Relaxed structures: YCo3

A uniaxial stress strained YCo3 along [0001]. Positive strain is tensile. The atoms and the rest of the lattice relaxed, so that the only stress is the imposed one.

YCo3 (R-3m), spin-polarized, relaxed in PBEsol (GPAW):
{"group": "R-3m", "cell": {"a": 4.902, "c": 24.039}, "sites": [["Co", "3b", 0, 0, 0.5], ["Co", "6c", 0, 0, 0.3343], ["Co", "18h", 0.0014, 0.5007, 0.9188], ["Y", "3a", 0, 0, 0], ["Y", "6c", 0, 0, 0.1398]]}

YCo3 (R-3m), +0.8% uniaxial strain along [0001], spin-polarized, relaxed in PBEsol (GPAW):
{"group": "R-3m", "cell": {"a": 4.889, "c": 24.235}, "sites": [["Co", "3b", 0, 0, 0.5], ["Co", "6c", 0, 0, 0.3343], ["Co", "18h", 0.0012, 0.5006, 0.9189], ["Y", "3a", 0, 0, 0], ["Y", "6c", 0, 0, 0.1397]]}

YCo3 (R-3m), +1.6% uniaxial strain along [0001], spin-polarized, relaxed in PBEsol (GPAW):
{"group": "R-3m", "cell": {"a": 4.876, "c": 24.427}, "sites": [["Co", "3b", 0, 0, 0.5], ["Co", "6c", 0, 0, 0.3344], ["Co", "18h", 0.0011, 0.5005, 0.9191], ["Y", "3a", 0, 0, 0], ["Y", "6c", 0, 0, 0.1395]]}

YCo3 (R-3m), +2.4% uniaxial strain along [0001], spin-polarized, relaxed in PBEsol (GPAW):
{"group": "R-3m", "cell": {"a": 4.864, "c": 24.619}, "sites": [["Co", "3b", 0, 0, 0.5], ["Co", "6c", 0, 0, 0.3344], ["Co", "18h", 0.001, 0.5005, 0.9193], ["Y", "3a", 0, 0, 0], ["Y", "6c", 0, 0, 0.1393]]}

YCo3 (R-3m), +2.4% uniaxial strain along [0001], other dimensions held, spin-polarized, relaxed in PBEsol (GPAW):
{"group": "R-3m", "cell": {"a": 4.902, "c": 24.619}, "sites": [["Co", "3b", 0, 0, 0.5], ["Co", "6c", 0, 0, 0.3345], ["Co", "18h", 0.0012, 0.5006, 0.9192], ["Y", "3a", 0, 0, 0], ["Y", "6c", 0, 0, 0.1393]]}
